Computed properties of BaMnNiAs2 (I-4m2)

This crystal was modelled from BaMnNiP2 (I-4m2) by replacing P by As.

How was it computed?
The geometry is from r2SCAN (our DFT code, 500 eV cutoff) under symmetry constraints. Single-point runs followed with PBEsol+SOC (VASP). Values from PBEsol (our DFT code) follow a separate relaxation.

Computing times, on virtual CPUs of a shared AMD EPYC server
Method | k-points | One run
r2SCAN (our DFT code) | 11×11×11 | 2.2 min on 2 CPUs
PBEsol (our DFT code) | 11×11×11 | 2.4 min on 1 CPU
PBEsol+SOC (VASP) | 11×11×11 | not given
SCAN (VASP) | 11×11×11 | not given
PBEsol+DMFT (w2dynamics) | 8×8×8 | not given
One run is the wall time to compute the 5-atom cell from scratch, at fixed geometry with those k-points, plus any analysis of its bands, orbitals and charges, which differs between methods. DMFT's k-points and times are for primitive cells, which can have fewer atoms, and one run covers its bands and all the iterations of its loop.

r2SCAN tends to overstate a metal's moments. The formation energy's elemental references include antiferromagnetic fcc Mn. Bulk BaMnNiAs2 was computed with parallel spins. At its relaxed geometry under PBEsol, the lower of two antiparallel starts ends about 35 meV per magnetic atom higher, and no other order was tried. That test may not hold for r2SCAN, which finds much larger moments.

Where are the atoms?
data_BaMnNiAs2
_symmetry_space_group_name_H-M 'I-4m2'
_symmetry_Int_Tables_number 119
_cell_length_a 4.074
_cell_length_b 4.074
_cell_length_c 12.896
_cell_angle_alpha 90
_cell_angle_beta 90
_cell_angle_gamma 90
loop_
_atom_site_label
_atom_site_fract_x
_atom_site_fract_y
_atom_site_fract_z
As1 0 0 0.3531
Mn1 0 0.5 0.25
Ni1 0.5 0 0.25
Ba1 0 0 0

What is known of its stability?
At 0 K, PBEsol finds no imaginary vibration at the zone centre.

What does the calculation predict?
Formation energy (eV/atom): PBEsol gives −0.654
Spin moment per atom (μB): PBEsol gives 0.58, PBEsol+SOC gives 0.60
Volume per atom (Å³): PBEsol gives 19.90
Bulk modulus (GPa): PBEsol gives 66

r2SCAN-L in the program VASP has no result, as it failed a test of convergence. The hybrid HSE06 in our DFT code has no result, as its electronic state failed the program's own checks. Dynamical mean-field theory (PBEsol+DMFT in w2dynamics; U = 6 eV and J = 0.76 eV on Mn d; U = 8.5 eV and J = 0.93 eV on Ni d; a static U of 2 eV on As p) describes the paramagnet at 600 K. Such results depend on U and J, and some true Mott insulators stay metals. The paramagnet is a bad metal, in which d electrons of Mn scatter too strongly to form quasiparticles, so it has no mass enhancement. It has unscreened d moments of up to 3.1 μB.